Relaxed structures: In2O3

Films of In2O3 with (001) faces were cut to different thicknesses. Each has the bulk's composition, and bare surfaces. The in-plane lattice was held at the bulk's, and all atoms relaxed.

The (001) surface of In2O3 (C2/c), 5.3 Å film, relaxed in PBEsol (VASP):
10
Lattice="6.0187 -0.001 0 -2.4213 5.5101 0 0 0 17.2686" pbc="T T F"
O 3.25 1.363 6.348
In 2.01 0.123 7.225
O -1.579 4.097 7.698
In 4.373 2.04 7.959
O 0.336 1.224 8.303
O 3.52 0.187 8.965
In 3.08 4.88 9.309
O 3.014 2.824 9.571
In 1.846 1.288 10.044
O 0.606 0.048 10.921

The (001) surface of In2O3 (C2/c), 7.9 Å film, relaxed in PBEsol (VASP):
15
Lattice="6.0187 -0.001 0 -2.4213 5.5101 0 0 0 19.9171" pbc="T T F"
O 3.361 0.941 6.494
In 1.76 0.11 7.198
O 0.007 0.767 7.945
In 4.292 1.901 8.08
O -1.103 3.878 8.126
O 2.513 2.74 9.007
In 3.215 4.673 9.306
O 4.076 0.566 9.959
In 2.163 1.431 10.611
O 0.676 0.012 10.91
In 5.21 1.301 11.837
O 0.75 2.668 11.791
O 3.474 2.432 11.972
In 2.168 3.773 12.719
O 4.705 0.063 13.423

The (001) surface of In2O3 (C2/c), 10.6 Å film, relaxed in PBEsol (VASP):
20
Lattice="6.0187 -0.001 0 -2.4213 5.5101 0 0 0 22.5656" pbc="T T F"
O 3.47 1.155 6.518
In 1.875 0.279 7.176
O 0.129 0.926 7.95
In 4.429 2.06 8.12
O -0.985 4.037 8.064
O 2.727 2.888 9.159
In 3.383 4.834 9.32
O 4.256 0.749 10.016
In 2.331 1.553 10.726
O 0.9 0.056 10.914
O 0.793 2.768 11.651
In 5.381 1.269 11.839
O 3.456 2.073 12.55
In 1.907 3.499 13.245
O 2.564 5.444 13.407
In 3.283 0.762 14.446
O 0.257 4.296 14.502
O 1.564 1.897 14.615
In -0.182 2.544 15.389
O 4.242 1.668 16.047
